Relaxed structures: Co2HfSi2

In Co2HfSi2, a fraction x of the Hf atoms was replaced by Nb. Every composition used one cell of 10 atoms with 2 of these sites, and the atoms and the lattice relaxed.

Co2HfSi2 (Fmmm), relaxed in BLYP (VASP):
{"group": "Fmmm", "cell": {"a": 5.35, "b": 5.351, "c": 9.703}, "sites": [["Co", "8f", 0.25, 0.25, 0.25], ["Hf", "4a", 0, 0, 0], ["Si", "8i", 0, 0, 0.3786]]}

Co2HfSi2 (started in Fmmm), relaxed in r2SCAN-L (VASP):
{"group": "I4/mmm", "cell": {"a": 3.705, "c": 9.56}, "sites": [["Co", "4d", 0, 0.5, 0.25], ["Hf", "2a", 0, 0, 0], ["Si", "4e", 0, 0, 0.3793]]}

Co2HfSi2 (Fmmm), relaxed in r2SCAN+rVV10 (our DFT code):
{"group": "Fmmm", "cell": {"a": 5.22, "b": 5.22, "c": 9.529}, "sites": [["Co", "8f", 0.25, 0.25, 0.25], ["Hf", "4a", 0, 0, 0], ["Si", "8i", 0, 0, 0.3783]]}

Co2HfSi2 (started in Fmmm), relaxed in HISS (our DFT code):
{"group": "I4/mmm", "cell": {"a": 3.688, "c": 9.396}, "sites": [["Co", "4d", 0, 0.5, 0.25], ["Hf", "2a", 0, 0, 0], ["Si", "4e", 0, 0, 0.3758]]}

Co4HfNbSi4 (Cmmm), relaxed in BLYP (VASP):
{"group": "Cmmm", "cell": {"a": 5.281, "b": 9.782, "c": 5.282}, "sites": [["Co", "8m", 0.25, 0.25, 0.2485], ["Hf", "2c", 0, 0.5, 0.5], ["Nb", "2a", 0, 0, 0], ["Si", "4i", 0, 0.3801, 0], ["Si", "4j", 0, 0.1207, 0.5]]}

Co4HfNbSi4 (Cmmm), relaxed in r2SCAN-L (VASP):
{"group": "Cmmm", "cell": {"a": 5.173, "b": 9.636, "c": 5.174}, "sites": [["Co", "8m", 0.25, 0.25, 0.2485], ["Hf", "2c", 0, 0.5, 0.5], ["Nb", "2a", 0, 0, 0], ["Si", "4i", 0, 0.3808, 0], ["Si", "4j", 0, 0.12, 0.5]]}

Co4HfNbSi4 (Cmmm), relaxed in HISS (our DFT code):
{"group": "Cmmm", "cell": {"a": 5.133, "b": 9.462, "c": 5.138}, "sites": [["Co", "8m", 0.25, 0.25, 0.2487], ["Hf", "2c", 0, 0.5, 0.5], ["Nb", "2a", 0, 0, 0], ["Si", "4i", 0, 0.3772, 0], ["Si", "4j", 0, 0.1231, 0.5]]}

Co2NbSi2 (Fmmm), relaxed in r2SCAN (our DFT code):
{"group": "Fmmm", "cell": {"a": 5.092, "b": 5.094, "c": 9.691}, "sites": [["Co", "8f", 0.25, 0.25, 0.25], ["Nb", "4a", 0, 0, 0], ["Si", "8i", 0, 0, 0.3807]]}

Co2NbSi2 (Fmmm), relaxed in PBEsol (our DFT code) (doubtful: it relaxed to a cell whose proportions differ from the given one's by over 8%):
{"group": "Fmmm", "cell": {"a": 5.079, "b": 5.081, "c": 9.672}, "sites": [["Co", "8f", 0.25, 0.25, 0.25], ["Nb", "4a", 0, 0, 0], ["Si", "8i", 0, 0, 0.381]]}

Co2NbSi2 (Fmmm), relaxed in BLYP (VASP):
{"group": "Fmmm", "cell": {"a": 5.209, "b": 5.211, "c": 9.872}, "sites": [["Co", "8f", 0.25, 0.25, 0.25], ["Nb", "4a", 0, 0, 0], ["Si", "8i", 0, 0, 0.3808]]}

Co2NbSi2 (Fmmm), relaxed in r2SCAN-L (VASP):
{"group": "Fmmm", "cell": {"a": 5.104, "b": 5.107, "c": 9.718}, "sites": [["Co", "8f", 0.25, 0.25, 0.25], ["Nb", "4a", 0, 0, 0], ["Si", "8i", 0, 0, 0.3816]]}

Co2NbSi2 (Fmmm), relaxed in HSE06 (our DFT code):
{"group": "Fmmm", "cell": {"a": 5.074, "b": 5.075, "c": 9.615}, "sites": [["Co", "8f", 0.25, 0.25, 0.25], ["Nb", "4a", 0, 0, 0], ["Si", "8i", 0, 0, 0.3794]]}

Co2NbSi2 (Fmmm), relaxed in HISS (our DFT code):
{"group": "Fmmm", "cell": {"a": 5.059, "b": 5.061, "c": 9.516}, "sites": [["Co", "8f", 0.25, 0.25, 0.25], ["Nb", "4a", 0, 0, 0], ["Si", "8i", 0, 0, 0.3784]]}
